Tetragonal Zn2SeO from first principles

This crystal was derived from BeSe (F-43m) by replacing 50% of the Se by S in an ordered pattern, then replacing S by O, then replacing Be by Zn.

How was it computed?
Structure relaxed by PBE in the program VASP. Also run on that structure: r2SCAN (VASP). Relaxed separately: the machine-learned potential MACE-MPA-0.

Where are the atoms?
The crystal is tetragonal (P-4m2). Its primitive cell in POSCAR format:
Zn2SeO
1.0
-2.6209 0 2.6209
2.6209 0 2.6209
0 5.0423 0
Zn O Se
2 1 1
Direct
0 0 0.9405
0.5 0.5 0.5595
0 0.5 0.75
0.5 0 0.25

What does the calculation predict?
Band gap (eV): PBE gives 0.00, r2SCAN gives 0.19
Formation energy (eV/atom): PBE gives −0.909, MACE-MPA-0 gives −1.008
Volume per atom (Å³): PBE gives 17.32, MACE-MPA-0 gives 17.19
Bulk modulus (GPa): MACE-MPA-0 gives 79

It has no band gap in PBE, and the states at the Fermi level are mainly Se p.

What is known of its stability?
At 0 K, MACE-MPA-0 finds no imaginary vibration in a supercell of 32 atoms.